Relaxed structures: Hf4N3

One point defect at a time was put into Hf4N3: N vacancy (site 1 of 2); N vacancy (site 2 of 2). The perfect cell has 35 atoms. Its lattice was held, and the atoms relaxed.

Hf4N3 (I4/mmm), relaxed in r2SCAN:
{"group": "I4/mmm", "cell": {"a": 4.515, "c": 9.088}, "sites": [["Hf", "4c", 0, 0.5, 0], ["Hf", "4e", 0, 0, 0.26], ["N", "2b", 0, 0, 0.5], ["N", "4d", 0, 0.5, 0.25]]}

A neutral N vacancy (site 1 of 2) in Hf4N3 (I4/mmm), 35-atom cell, relaxed in r2SCAN:
{"group": "I-4", "cell": {"a": 10.096, "c": 9.088}, "sites": [["Hf", "4e", 0, 0, 0.2398], ["Hf", "4f", 0, 0.5, 0.0075], ["Hf", "8g", 0.0939, 0.2044, 0.9985], ["Hf", "8g", 0.1014, 0.7016, 0.2596], ["Hf", "8g", 0.1015, 0.7022, 0.7392], ["Hf", "8g", 0.1018, 0.2053, 0.5019], ["N", "2a", 0, 0, 0], ["N", "2c", 0, 0.5, 0.25], ["N", "8g", 0.0983, 0.199, 0.7498], ["N", "8g", 0.0999, 0.7007, 0.4986], ["N", "8g", 0.1, 0.1995, 0.2513]]}

A neutral N vacancy (site 1 of 2) in Hf4N3 (I4/mmm), 35-atom cell, relaxed in PBEsol:
{"group": "I-4", "cell": {"a": 10.04, "c": 9.036}, "sites": [["Hf", "4e", 0, 0, 0.2392], ["Hf", "4f", 0, 0.5, 0.0077], ["Hf", "8g", 0.0951, 0.2038, 0.9984], ["Hf", "8g", 0.1012, 0.7019, 0.2605], ["Hf", "8g", 0.1015, 0.2045, 0.5018], ["Hf", "8g", 0.1017, 0.703, 0.7387], ["N", "2a", 0, 0, 0], ["N", "2c", 0, 0.5, 0.25], ["N", "8g", 0.0985, 0.1997, 0.7499], ["N", "8g", 0.0996, 0.7003, 0.4991], ["N", "8g", 0.1003, 0.1996, 0.251]]}

A neutral N vacancy (site 2 of 2) in Hf4N3 (I4/mmm), 35-atom cell, relaxed in r2SCAN:
{"group": "I4/m", "cell": {"a": 10.096, "c": 9.088}, "sites": [["Hf", "4c", 0, 0.5, 0], ["Hf", "4e", 0, 0, 0.2584], ["Hf", "8h", 0.0989, 0.2009, 0.5], ["Hf", "8h", 0.1003, 0.1978, 0], ["Hf", "16i", 0.0989, 0.7026, 0.2415], ["N", "4d", 0, 0.5, 0.25], ["N", "8h", 0.0985, 0.6979, 0], ["N", "16i", 0.1012, 0.2027, 0.25]]}

A neutral N vacancy (site 2 of 2) in Hf4N3 (I4/mmm), 35-atom cell, relaxed in PBEsol:
{"group": "I4/m", "cell": {"a": 10.04, "c": 9.036}, "sites": [["Hf", "4c", 0, 0.5, 0], ["Hf", "4e", 0, 0, 0.2576], ["Hf", "8h", 0.0996, 0.2014, 0.5], ["Hf", "8h", 0.1004, 0.1993, 0], ["Hf", "16i", 0.0992, 0.702, 0.2405], ["N", "4d", 0, 0.5, 0.25], ["N", "8h", 0.0991, 0.6986, 0], ["N", "16i", 0.1007, 0.2018, 0.2506]]}
